Crystal record: BaAgNiAl5 (C2/m)

BaAgNiAl5 was modelled from BaPtNiAl5 (Imm2) by replacing Pt by Ag, then rearranging the Ni and Ag atoms into a pattern of space group C2/m.

Structure relaxed by r2SCAN in the program VASP. Relaxed separately: the machine-learned potential MACE-MPA-0.

Computing times, on virtual CPUs of a shared Intel Xeon server
Method | k-points | One run
r2SCAN (VASP) | 6×6×5 | not given
r2SCAN (GPAW) | 6×6×5 | 18 min on 8 CPUs
v2-sregTM (VASP) | 6×6×5 | not given
MACE-MPA-0 | n/a | under 1 s on 1 CPU
PBEsol+DMFT (w2dynamics) | 6×6×4 | not given
One run is the wall time to compute the 16-atom cell from scratch, at fixed geometry with those k-points, plus any analysis of its bands, orbitals and charges, which differs between methods. DMFT's k-points and times are for primitive cells, which can have fewer atoms, and one run covers its bands and all the iterations of its loop.

The properties listed below are for a state with no moment on Ni. The density of states is a broadened average over interpolated bands, and can be 20% or more from the value at the Fermi level itself. The k-mesh alone can make changes of about 3% in the density of states, so its trend here is hardly resolved.

{"space_group": "C2/m (No. 12)", "abc_angstrom": [8.365, 10.213, 8.35], "angles": [90, 119.26, 90], "sites": [["Al", "2d", 0, 0.5, 0.5], ["Al", "2b", 0, 0.5, 0], ["Al", "8j", 0.1946, 0.3355, 0.3577], ["Al", "8j", 0.3251, 0.1501, 0.1782], ["Ni", "4h", 0, 0.2742, 0.5], ["Ag", "4g", 0, 0.2581, 0], ["Ba", "4i", 0.0106, 0, 0.7496]]}

Property | r2SCAN | MACE-MPA-0
Formation energy (eV/atom) | −0.344 | −0.316
Volume per atom (Å³) | 19.45 | 19.66
Bulk modulus (GPa) | n/a | 71
Density of states within 0.4 eV of E_F (states/eV per atom) | 0.30 | n/a

It has no band gap in r2SCAN. Dynamical mean-field theory (PBEsol+DMFT in w2dynamics; U = 8.5 eV and J = 0.93 eV on Ni d) describes the paramagnet at 600 K. Such results depend on U and J. The paramagnet is a Fermi liquid. It has a mass enhancement of 1.0 and no large unscreened d moment.

At 0 K, MACE-MPA-0 finds no imaginary vibration in a supercell of 64 atoms.